Orthorhombic Ta3VO8 from first principles

This crystal was derived from Nb3VO8 (Cmmm; itself made from NbO2 by substitution) by replacing Nb by Ta.

Method
The geometry is from PBE (VASP, 520 eV cutoff) under symmetry constraints. Values from the machine-learned potential PET-OMat-S follow a separate relaxation.

Computing times, on virtual CPUs of a shared server
Method | k-points | One run
PBE (VASP) | 7×7×5 | 3 min on 4 CPUs
PET-OMat-S | n/a | under 1 s on 1 CPU
One run is the wall time to compute the 12-atom cell from scratch, at fixed geometry with those k-points, plus any analysis of its bands, orbitals and charges, which differs between methods.

The density of states is a broadened average over interpolated bands, and can be 20% or more from the value at the Fermi level itself. PBE often misses the gap of magnetic compounds like this one. The spins were started parallel, and another order may lie lower.

Properties
Property | Method and value
Formation energy (eV/atom) | PBE gives −2.635
Spin moment per atom (μB) | PBE gives 0.27
Volume per atom (Å³) | PBE gives 11.75, PET-OMat-S gives 11.99
Bulk modulus (GPa) | PET-OMat-S gives 182
Density of states within 0.4 eV of E_F (states/eV per atom) | PBE gives 0.39

It has no band gap in PBE, and the states at the Fermi level are mainly Ta d and V d.

Stability
At 0 K, PET-OMat-S finds no imaginary vibration in a supercell of 48 atoms.

Structure
The crystal is orthorhombic (Cmmm). Its primitive cell in fractional coordinates:
a, b, c = 4.83, 4.83, 6.044 Å; α, β, γ = 90°, 90°, 90.72°
O 0.2962 0.7038 0
O 0.7964 0.7964 0.2399
O 0.7038 0.2962 0
O 0.2036 0.2036 0.2399
O 0.2976 0.7024 0.5
O 0.7964 0.7964 0.7601
O 0.7024 0.2976 0.5
O 0.2036 0.2036 0.7601
V 0 0 0.5
Ta 0.5 0.5 0.2586
Ta 0 0 0
Ta 0.5 0.5 0.7414